Relaxed structures: SrCaTi2O6

In SrCaTi2O6, every Sr atom was replaced by Ba or Pb. Each began in the structure of SrCaTi2O6, and the atoms and the lattice relaxed within its symmetry.

BaCaTi2O6 (P4/mmm), unstable to distortion according to a learned potential, relaxed in PBE (ABINIT):
{"group": "P4/mmm", "cell": {"a": 3.952, "c": 7.89}, "sites": [["Ba", "1c", 0.5, 0.5, 0], ["Ca", "1d", 0.5, 0.5, 0.5], ["O", "1a", 0, 0, 0], ["O", "1b", 0, 0, 0.5], ["O", "4i", 0, 0.5, 0.2634], ["Ti", "2g", 0, 0, 0.2581]]}

BaCaTi2O6 (P4/mmm), held on the lattice of SrCaTi2O6, relaxed in PBE (ABINIT):
{"group": "P4/mmm", "cell": {"a": 3.908, "c": 7.814}, "sites": [["Ba", "1c", 0.5, 0.5, 0], ["Ca", "1d", 0.5, 0.5, 0.5], ["O", "1a", 0, 0, 0], ["O", "1b", 0, 0, 0.5], ["O", "4i", 0, 0.5, 0.2635], ["Ti", "2g", 0, 0, 0.2577]]}
